Relaxed structures: Mn2Co21B6

In Mn2Co21B6, one Co atom in 21 (3-fold site) was replaced by Ni, Cu or Zn. All runs used one cell of 29 atoms, in which the atoms and the lattice relaxed.

Ni substituting for Co (3-fold site) in Mn2Co21B6 (Fm-3m), 1 in 21, spin-polarized, relaxed in r2SCAN:
{"group": "R3m", "cell": {"a": 7.376, "c": 18.013}, "sites": [["B", "9b", 0.0277, 0.5139, 0.2427], ["B", "9b", 0.1829, 0.3658, 0.0911], ["Co", "3a", 0, 0, 0.6161], ["Co", "3a", 0, 0, 0.9998], ["Co", "9b", 0.0215, 0.5108, 0.1277], ["Co", "9b", 0.1041, 0.552, 0.5519], ["Co", "9b", 0.1779, 0.3557, 0.2057], ["Co", "9b", 0.2201, 0.4401, 0.781], ["Co", "18c", 0.0102, 0.3341, 0.3336], ["Mn", "3a", 0, 0, 0.2488], ["Mn", "3a", 0, 0, 0.75], ["Ni", "3a", 0, 0, 0.3834]]}

Ni substituting for Co (3-fold site) in Mn2Co21B6 (Fm-3m), 1 in 21, spin-polarized, relaxed in PBEsol:
{"group": "R3m", "cell": {"a": 7.268, "c": 17.802}, "sites": [["B", "9b", 0.0347, 0.5173, 0.2415], ["B", "9b", 0.1827, 0.3655, 0.0918], ["Co", "3a", 0, 0, 0.0006], ["Co", "3a", 0, 0, 0.6199], ["Co", "9b", 0.0126, 0.5063, 0.1267], ["Co", "9b", 0.1078, 0.5539, 0.5541], ["Co", "9b", 0.1751, 0.3503, 0.2061], ["Co", "9b", 0.2203, 0.4405, 0.7796], ["Co", "18c", 0.0053, 0.3343, 0.3335], ["Mn", "3a", 0, 0, 0.2474], ["Mn", "3a", 0, 0, 0.7497], ["Ni", "3a", 0, 0, 0.3818]]}

Cu substituting for Co (3-fold site) in Mn2Co21B6 (Fm-3m), 1 in 21, spin-polarized, relaxed in r2SCAN:
{"group": "R3m", "cell": {"a": 7.398, "c": 18.015}, "sites": [["B", "9b", 0.0266, 0.5133, 0.243], ["B", "9b", 0.1787, 0.3573, 0.0912], ["Co", "3a", 0, 0, 0.0002], ["Co", "3a", 0, 0, 0.6155], ["Co", "9b", 0.0235, 0.5117, 0.1276], ["Co", "9b", 0.104, 0.552, 0.5521], ["Co", "9b", 0.1789, 0.3577, 0.2057], ["Co", "9b", 0.2196, 0.4392, 0.7814], ["Co", "18c", 0.0105, 0.3348, 0.3339], ["Cu", "3a", 0, 0, 0.3813], ["Mn", "3a", 0, 0, 0.2455], ["Mn", "3a", 0, 0, 0.7506]]}

Cu substituting for Co (3-fold site) in Mn2Co21B6 (Fm-3m), 1 in 21, spin-polarized, relaxed in PBEsol:
{"group": "R3m", "cell": {"a": 7.278, "c": 17.826}, "sites": [["B", "9b", 0.0352, 0.5176, 0.2413], ["B", "9b", 0.18, 0.36, 0.0922], ["Co", "3a", 0, 0, 0.0016], ["Co", "3a", 0, 0, 0.6203], ["Co", "9b", 0.0128, 0.5064, 0.1266], ["Co", "9b", 0.1079, 0.5539, 0.5547], ["Co", "9b", 0.1761, 0.3522, 0.206], ["Co", "9b", 0.2195, 0.439, 0.7801], ["Co", "18c", 0.0054, 0.3354, 0.3337], ["Cu", "3a", 0, 0, 0.3801], ["Mn", "3a", 0, 0, 0.2436], ["Mn", "3a", 0, 0, 0.75]]}

Zn substituting for Co (3-fold site) in Mn2Co21B6 (Fm-3m), 1 in 21, spin-polarized, relaxed in r2SCAN:
{"group": "R3m", "cell": {"a": 7.411, "c": 18.038}, "sites": [["B", "9b", 0.027, 0.5135, 0.2431], ["B", "9b", 0.1753, 0.3506, 0.0915], ["Co", "3a", 0, 0, 0.0014], ["Co", "3a", 0, 0, 0.6157], ["Co", "9b", 0.026, 0.513, 0.1277], ["Co", "9b", 0.1046, 0.5523, 0.5525], ["Co", "9b", 0.1795, 0.3591, 0.2059], ["Co", "9b", 0.2187, 0.4373, 0.7818], ["Co", "18c", 0.01, 0.3357, 0.3341], ["Mn", "3a", 0, 0, 0.2419], ["Mn", "3a", 0, 0, 0.7511], ["Zn", "3a", 0, 0, 0.3776]]}

Zn substituting for Co (3-fold site) in Mn2Co21B6 (Fm-3m), 1 in 21, spin-polarized, relaxed in PBEsol:
{"group": "R3m", "cell": {"a": 7.292, "c": 17.853}, "sites": [["B", "9b", 0.0357, 0.5178, 0.2411], ["B", "9b", 0.1772, 0.3543, 0.0929], ["Co", "3a", 0, 0, 0.0026], ["Co", "3a", 0, 0, 0.6206], ["Co", "9b", 0.0151, 0.5076, 0.1265], ["Co", "9b", 0.1082, 0.5541, 0.5552], ["Co", "9b", 0.1764, 0.3527, 0.2062], ["Co", "9b", 0.2187, 0.4373, 0.7806], ["Co", "18c", 0.0052, 0.3363, 0.3337], ["Mn", "3a", 0, 0, 0.2401], ["Mn", "3a", 0, 0, 0.7505], ["Zn", "3a", 0, 0, 0.3766]]}
